Relaxed structures: Ti3AlC

In Ti3AlC, one Al atom in 7 was replaced by Co, As or Au. All runs used one cell of 35 atoms, in which the atoms and the lattice relaxed.

Ti3AlC (C2/m), relaxed in r2SCAN:
{"group": "C2/m", "cell": {"a": 5.893, "b": 5.894, "c": 4.167, "beta": 90.03}, "sites": [["Al", "2a", 0, 0, 0], ["C", "2d", 0, 0.5, 0.5], ["Ti", "2b", 0, 0.5, 0], ["Ti", "4f", 0.25, 0.25, 0.5]]}

Ti3AlC (C2/m), relaxed in PBEsol:
{"group": "C2/m", "cell": {"a": 5.855, "b": 5.856, "c": 4.14, "beta": 90.03}, "sites": [["Al", "2a", 0, 0, 0], ["C", "2d", 0, 0.5, 0.5], ["Ti", "2b", 0, 0.5, 0], ["Ti", "4f", 0.25, 0.25, 0.5]]}

Ti3AlC (C2/m), relaxed in HSE06:
{"group": "C2/m", "cell": {"a": 5.863, "b": 5.864, "c": 4.146, "beta": 90.04}, "sites": [["Al", "2a", 0, 0, 0], ["C", "2d", 0, 0.5, 0.5], ["Ti", "2b", 0, 0.5, 0], ["Ti", "4f", 0.25, 0.25, 0.5]]}

Co substituting for Al in Ti3AlC (C2/m), 1 in 7, spin-polarized, relaxed in r2SCAN:
35
Lattice="-4.1583 -4.1581 4.1589 -0.0015 8.3205 4.1616 -8.32 4.1617 0.0002" pbc="T T T"
Co 0 0 0
Ti -2.06 0 2.048
Ti -6.266 4.162 2.043
C -2.079 -2.079 2.079
Ti -6.239 0.002 2.08
Ti -8.32 2.114 2.059
C -6.242 2.083 2.08
Ti -4.159 2.091 2.065
C -2.08 2.078 2.079
Ti -2.066 4.161 2.071
Ti -8.321 6.204 2.054
C -6.241 6.241 2.078
Ti -4.161 6.241 2.081
Ti -6.201 -2.104 4.159
Al -8.312 0.006 4.154
Al -4.154 0.008 4.157
Ti -10.43 2.063 4.159
Ti -6.23 2.097 4.16
Ti -2.08 2.081 4.16
Al -8.322 4.157 4.167
Al -4.157 4.167 4.154
Ti -6.25 6.227 4.161
Ti -2.05 6.261 4.162
Al -8.326 8.316 4.164
Al -4.168 8.318 4.167
Ti -6.279 10.428 4.162
C -6.238 2.083 6.242
C -10.4 6.246 6.241
C -6.238 6.242 6.241
Ti -4.159 2.12 6.267
Ti -10.414 4.163 6.25
Ti -6.214 4.162 6.278
Ti -8.32 6.233 6.255
Ti -4.16 6.21 6.262
Ti -10.42 8.324 6.272

Co substituting for Al in Ti3AlC (C2/m), 1 in 7, spin-polarized, relaxed in PBEsol:
35
Lattice="-4.1297 -4.1298 4.1299 -0.0009 8.2624 4.1319 -8.2616 4.132 0.0001" pbc="T T T"
Co 0 0 0
Ti -2.042 -0.001 2.024
Ti -8.262 2.108 2.041
Ti -4.13 2.079 2.037
Ti -6.233 4.133 2.013
Ti -8.263 6.146 2.029
C -2.065 -2.065 2.065
Ti -6.196 0.001 2.065
C -6.197 2.066 2.067
C -2.067 2.065 2.066
Ti -2.038 4.132 2.053
C -6.196 6.199 2.065
Ti -4.131 6.197 2.066
Ti -6.144 -2.1 4.129
Al -8.243 0.008 4.124
Al -4.124 0.019 4.125
Ti -10.365 2.045 4.129
Ti -6.183 2.095 4.13
Ti -2.065 2.066 4.131
Al -8.267 4.127 4.148
Al -4.125 4.138 4.114
Ti -6.209 6.169 4.131
Ti -2.027 6.22 4.133
Al -8.268 8.246 4.137
Al -4.149 8.257 4.138
Ti -6.248 10.365 4.133
C -6.196 2.066 6.197
Ti -4.129 2.119 6.233
Ti -10.355 4.133 6.209
Ti -6.16 4.131 6.249
C -10.325 6.2 6.196
Ti -8.262 6.186 6.224
C -6.195 6.198 6.195
Ti -4.13 6.157 6.221
Ti -10.35 8.265 6.238

Co substituting for Al in Ti3AlC (C2/m), 1 in 7, spin-polarized, relaxed in HSE06:
35
Lattice="-4.1391 -4.1384 4.1402 -0.0028 8.2841 4.1447 -8.2837 4.1446 0.0007" pbc="T T T"
Co 0 0 0
C -2.07 -2.069 2.07
Ti -6.211 0.003 2.07
Ti -2.057 0.002 2.052
Ti -8.282 2.095 2.058
C -6.218 2.077 2.068
Ti -4.142 2.081 2.074
C -2.068 2.066 2.068
Ti -6.225 4.145 2.054
Ti -2.074 4.142 2.064
Ti -8.285 6.198 2.062
C -6.217 6.213 2.067
Ti -4.143 6.214 2.073
Ti -6.192 -2.079 4.14
Al -8.285 0.004 4.136
Al -4.136 -0.001 4.142
Ti -10.374 2.061 4.142
Ti -6.205 2.072 4.143
Ti -2.071 2.073 4.142
Al -8.284 4.141 4.139
Al -4.142 4.149 4.147
Ti -6.22 6.218 4.143
Ti -2.051 6.23 4.143
Al -8.29 8.291 4.144
Al -4.14 8.286 4.149
Ti -6.234 10.37 4.145
C -6.208 2.078 6.219
Ti -4.141 2.093 6.224
Ti -10.351 4.148 6.221
Ti -6.201 4.145 6.231
C -10.357 6.224 6.217
Ti -8.283 6.209 6.212
C -6.208 6.213 6.218
Ti -4.143 6.195 6.228
Ti -10.369 8.288 6.234

As substituting for Al in Ti3AlC (C2/m), 1 in 7, relaxed in r2SCAN:
35
Lattice="-4.167 -4.1666 4.1663 0.0029 8.319 4.1551 -8.3201 4.1553 0.0025" pbc="T T T"
As 0 0 0
Ti -4.159 2.102 2.02
Ti -6.253 4.157 2.026
C -2.083 -2.083 2.083
Ti -6.244 -0.006 2.084
Ti -2.105 -0.006 2.055
Ti -8.325 2.102 2.104
C -6.237 2.069 2.089
C -2.086 2.083 2.086
Ti -2.017 4.16 2.053
Ti -8.322 6.178 2.067
C -6.234 6.242 2.085
Ti -4.159 6.237 2.079
Al -4.152 4.158 4.136
Ti -6.193 -2.102 4.165
Al -8.3 0.001 4.163
Al -4.162 0.019 4.154
Ti -10.431 2.091 4.163
Ti -6.218 2.136 4.161
Ti -2.082 2.076 4.161
Al -8.332 4.15 4.188
Ti -6.266 6.172 4.163
Ti -2.053 6.217 4.161
Al -8.323 8.288 4.17
Al -4.184 8.307 4.161
Ti -6.291 10.41 4.159
C -6.25 2.066 6.239
C -10.398 6.225 6.238
C -6.247 6.238 6.235
Ti -4.159 6.205 6.22
Ti -4.162 2.13 6.257
Ti -10.468 4.148 6.271
Ti -6.231 4.151 6.298
Ti -8.325 6.206 6.304
Ti -10.379 8.313 6.269

As substituting for Al in Ti3AlC (C2/m), 1 in 7, relaxed in PBEsol:
35
Lattice="-4.1387 -4.1385 4.1383 0.0026 8.2641 4.1279 -8.265 4.1283 0.0022" pbc="T T T"
As 0 0 0
Ti -2.083 -0.005 2.033
Ti -4.131 2.09 1.999
Ti -6.221 4.13 2.004
Ti -1.997 4.133 2.038
Ti -8.267 6.131 2.044
C -2.069 -2.069 2.069
Ti -6.202 -0.005 2.07
Ti -8.27 2.096 2.084
C -6.194 2.055 2.076
C -2.074 2.071 2.073
C -6.192 6.202 2.073
Ti -4.131 6.196 2.065
Ti -6.142 -2.095 4.136
Al -8.239 0.006 4.134
Al -4.133 0.026 4.123
Ti -10.369 2.072 4.135
Ti -6.175 2.129 4.133
Ti -2.068 2.063 4.133
Al -4.121 4.132 4.102
Ti -6.226 6.125 4.135
Ti -2.032 6.182 4.133
Al -8.268 8.228 4.146
Al -4.162 8.248 4.134
Ti -6.259 10.349 4.132
Al -8.28 4.122 4.166
C -6.21 2.052 6.195
Ti -4.134 2.123 6.224
Ti -10.404 4.121 6.23
C -10.327 6.183 6.195
C -6.207 6.199 6.193
Ti -4.131 6.158 6.185
Ti -10.318 8.259 6.236
Ti -6.18 4.124 6.264
Ti -8.27 6.164 6.269

As substituting for Al in Ti3AlC (C2/m), 1 in 7, relaxed in HSE06:
35
Lattice="-4.1448 -4.1441 4.1437 0.0035 8.2745 4.1336 -8.2767 4.1329 0.0018" pbc="T T T"
As 0 0 0
Ti -2.101 -0.007 2.033
Ti -4.137 2.096 1.996
Ti -6.223 4.135 1.997
Ti -1.991 4.138 2.038
Ti -8.278 6.123 2.049
C -2.072 -2.072 2.072
Ti -6.211 -0.006 2.073
Ti -8.283 2.107 2.094
C -6.201 2.055 2.08
C -2.078 2.075 2.077
C -6.198 6.212 2.077
Ti -4.137 6.204 2.068
Ti -6.145 -2.097 4.142
Al -8.252 0.003 4.139
Al -4.139 0.023 4.131
Ti -10.385 2.083 4.139
Ti -6.182 2.14 4.138
Ti -2.071 2.065 4.139
Al -4.128 4.136 4.11
Ti -6.236 6.123 4.141
Ti -2.033 6.18 4.14
Al -8.279 8.24 4.148
Al -4.166 8.26 4.14
Ti -6.273 10.361 4.137
Al -8.29 4.127 4.169
C -6.22 2.052 6.202
Ti -4.14 2.14 6.23
Ti -10.427 4.125 6.241
C -10.34 6.189 6.202
C -6.217 6.208 6.199
Ti -4.135 6.157 6.186
Ti -10.317 8.271 6.246
Ti -6.195 4.128 6.282
Ti -8.281 6.168 6.283

Au substituting for Al in Ti3AlC (C2/m), 1 in 7, relaxed in r2SCAN:
35
Lattice="-4.1625 -4.1628 4.163 -0.0026 8.3364 4.1711 -8.3354 4.1716 -0.0015" pbc="T T T"
Au 0 0 0
C -2.081 -2.081 2.081
Ti -6.249 0.004 2.081
Ti -2.084 0.004 2.085
Ti -8.331 2.087 2.082
C -6.256 2.091 2.078
Ti -4.169 2.089 2.109
C -2.08 2.08 2.08
Ti -6.238 4.171 2.092
Ti -2.111 4.167 2.083
Ti -8.335 6.266 2.096
C -6.256 6.252 2.078
Ti -4.169 6.254 2.085
Ti -6.257 -2.065 4.164
Al -8.343 0.002 4.16
Al -4.162 -0.007 4.17
Ti -10.412 2.092 4.166
Ti -6.248 2.063 4.167
Ti -2.083 2.087 4.167
Al -8.329 4.171 4.154
Al -4.172 4.174 4.179
Ti -6.253 6.282 4.166
Ti -2.088 6.253 4.167
Al -4.158 8.344 4.172
Al -8.339 8.352 4.162
Ti -6.243 10.41 4.169
Ti -4.166 2.079 6.237
Ti -10.39 4.178 6.25
Ti -6.263 4.174 6.24
Ti -8.332 6.256 6.224
Ti -10.417 8.341 6.247
C -6.245 2.093 6.254
C -10.42 6.265 6.252
C -6.245 6.254 6.254
Ti -4.169 6.258 6.251

Au substituting for Al in Ti3AlC (C2/m), 1 in 7, relaxed in PBEsol:
35
Lattice="-4.1364 -4.1364 4.1367 -0.0023 8.2828 4.1445 -8.2823 4.1444 -0.0014" pbc="T T T"
Au 0 0 0
C -2.068 -2.068 2.068
Ti -6.209 0.004 2.068
Ti -2.07 0.004 2.07
Ti -8.279 2.075 2.067
C -6.214 2.076 2.067
Ti -4.142 2.076 2.091
C -2.068 2.068 2.068
Ti -6.201 4.144 2.075
Ti -2.092 4.141 2.069
Ti -8.282 6.22 2.079
C -6.215 6.213 2.067
Ti -4.142 6.214 2.072
Ti -6.213 -2.055 4.137
Al -8.288 0.001 4.134
Al -4.135 -0.005 4.144
Ti -10.349 2.077 4.139
Ti -6.208 2.055 4.14
Ti -2.069 2.073 4.141
Al -8.276 4.143 4.13
Al -4.145 4.147 4.15
Ti -6.213 6.236 4.14
Ti -2.072 6.214 4.141
Al -8.286 8.296 4.136
Al -4.134 8.289 4.146
Ti -6.208 10.346 4.142
C -6.206 2.078 6.213
Ti -4.139 2.07 6.2
Ti -10.329 4.15 6.211
Ti -6.22 4.147 6.205
C -10.353 6.223 6.212
Ti -8.279 6.215 6.189
C -6.207 6.214 6.213
Ti -4.142 6.215 6.212
Ti -10.351 8.287 6.21

Au substituting for Al in Ti3AlC (C2/m), 1 in 7, relaxed in HSE06:
35
Lattice="-4.1404 -4.1399 4.1404 -0.0038 8.2958 4.1525 -8.2958 4.1528 -0.0022" pbc="T T T"
Au 0 0 0
C -2.07 -2.07 2.07
Ti -6.218 0.006 2.069
Ti -2.081 0.005 2.077
Ti -8.291 2.077 2.078
C -6.229 2.084 2.067
Ti -4.15 2.086 2.101
C -2.07 2.067 2.068
Ti -2.103 4.146 2.068
Ti -6.202 4.153 2.087
Ti -8.296 6.242 2.093
C -6.228 6.222 2.065
Ti -4.15 6.224 2.075
Ti -6.23 -2.046 4.141
Al -8.305 0.004 4.138
Al -4.141 -0.009 4.149
Ti -10.359 2.093 4.143
Ti -6.211 2.053 4.147
Ti -2.072 2.078 4.146
Al -8.288 4.153 4.129
Ti -2.081 6.216 4.147
Ti -6.229 6.256 4.144
Al -8.299 8.317 4.142
Al -4.152 4.155 4.162
Al -4.135 8.304 4.153
Ti -6.21 10.355 4.15
C -6.212 2.087 6.226
Ti -4.144 2.067 6.198
Ti -10.337 4.162 6.223
Ti -6.238 4.156 6.204
C -10.371 6.241 6.222
Ti -8.29 6.223 6.19
C -6.211 6.224 6.224
Ti -4.149 6.232 6.213
Ti -10.359 8.303 6.213
